SrCaTa2N2O4 (Pm)

SrCaTa2N2O4 was derived from SrTaNO2 (Pmc21) by replacing 50% of the Sr by Ca in an ordered pattern.

The geometry is from r2SCAN (VASP, 520 eV cutoff) under symmetry constraints. Single-point runs followed with the hybrid HSE06 (Quantum ESPRESSO). Values from PBEsol (VASP) follow a separate relaxation.

Computing times, on virtual CPUs of a shared Intel Xeon server
Method | k-points | One run
r2SCAN (VASP) | 7×5×5 | not given
PBEsol (VASP) | 7×5×5 | not given
LAK (VASP) | 7×5×5 | not given
TASK (GPAW) | 7×5×5 | 5.4 min on 8 CPUs
HSE06 (Quantum ESPRESSO) | 4×3×3 | not given
MN12-SX (VASP) | 4×3×3 | not given
One run is the wall time to compute the 10-atom cell from scratch, at fixed geometry with those k-points, plus any analysis of its bands, orbitals and charges, which differs between methods.

A static permittivity above about 25 can be sensitive to the pseudopotential for Ta. Programs then differ by 10 to 40%, and two that agree can share an error.

data_SrCaTa2N2O4
_symmetry_space_group_name_H-M 'Pm'
_symmetry_Int_Tables_number 6
_cell_length_a 5.709
_cell_length_b 3.96
_cell_length_c 5.754
_cell_angle_alpha 90
_cell_angle_beta 90.5
_cell_angle_gamma 90
loop_
_atom_site_label
_atom_site_fract_x
_atom_site_fract_y
_atom_site_fract_z
N1 0.4689 0.5 0.2441
N2 0.5273 0.5 0.749
O1 0.2304 0 0.5455
O2 0.7841 0 0.0343
O3 0.0404 0.5 0.8263
O4 0.9626 0.5 0.3249
Ca1 0.235 0 0.9767
Sr1 0.7535 0 0.5019
Ta1 0.261 0.5 0.4994
Ta2 0.7368 0.5 0.0044

At 0 K, PBEsol finds no imaginary vibration at the zone centre, though the machine-learned potential MACE-MPA-0 finds it unstable, with imaginary vibration in a supercell of 80 atoms (down to 107i cm⁻¹).

Property | r2SCAN | HSE06 | PBEsol
Band gap (eV) | 1.87 | 2.27 | 1.31
Formation energy (eV/atom) | −2.682 | n/a | −2.500
Volume per atom (Å³) | 13.01 | n/a | 12.84
Mean static permittivity | n/a | n/a | 46.3
Bulk modulus (GPa) | 160 | n/a | 162
Harmonic-mean electron mass (m_e) | 0.798 | n/a | 0.672

In r2SCAN the gap is indirect; the valence edge is mainly N p; the conduction edge is mainly Ta d.